Monoclinic CuZnScSe3 from first principles

CuZnScSe3 was derived from CuZnGaSe3 (Cm) by replacing Ga by Sc.

Method
r2SCAN: meta-GGA DFT (our DFT code), gave the structure
HSE06: hybrid DFT (our DFT code), relaxed for itself
PBEsol: plane-wave DFT (our DFT code), relaxed for itself

Computing times, on virtual CPUs of a shared AMD EPYC server
Method | k-points | One run
r2SCAN (our DFT code) | 6×5×6 | 75 s on 1 CPU
PBEsol (our DFT code) | 6×5×6 | 37 s on 1 CPU
MS2 (GPAW) | 6×5×6 | not given
TASK (VASP) | 6×5×6 | not given
HSE06 (our DFT code) | 4×3×4 | 81 s on 1 CPU
HISS (our DFT code) | 4×3×4 | 92 s on 1 CPU
One run is the wall time to compute the 6-atom cell from scratch, at fixed geometry with those k-points, plus any analysis of its bands, orbitals and charges, which differs between methods. Semilocal runs correct the energies, forces and stresses of HSE06 (our DFT code) and HISS (our DFT code) for a coarse k-mesh, and a single run's time leaves them out.

The HSE06 k-mesh is coarse, which can put its gap about 0.05 eV off.

Structure
The crystal is monoclinic (Cm). Its primitive cell in POSCAR format:
CuZnScSe3
1.0
0 4.0967 0
-2.43 0 5.188
6.6996 -2.0483 0.0248
Cu Zn Sc Se
1 1 1 3
Direct
0.0023 0.0083 0.0045
0.6601 0.6543 0.3203
0.3355 0.3211 0.671
0.8357 0.5987 0.6714
0.506 0.2334 0.012
0.1594 0.8956 0.3188

Sc has 4 Se at 2.54 to 2.59 Å; Zn has 4 Se at 2.43 to 2.50 Å; Cu has 4 Se at 2.41 to 2.47 Å.

Properties
Property | Method and value
Band gap (eV) | r2SCAN gives 1.43, HSE06 gives 2.24, PBEsol gives 1.14
Formation energy (eV/atom) | r2SCAN gives −1.024, HSE06 gives −1.062, PBEsol gives −0.826
Volume per atom (Å³) | r2SCAN gives 23.77, HSE06 gives 24.23, PBEsol gives 23.18
Harmonic-mean electron mass (m_e) | HSE06 gives 0.332, PBEsol gives 0.296
Highest TO phonon at Γ (cm⁻¹) | r2SCAN gives 293, PBEsol gives 290

In r2SCAN the gap is nearly direct; the valence edge is mainly Cu d and Se p; the conduction edge is mainly Sc d. TASK in the program VASP disagrees on the harmonic-mean electron mass, giving 1.119 m_e.

Stability
At 0 K, r2SCAN finds no imaginary vibration at the zone centre, though PBEsol finds almost no stiffness against one strain.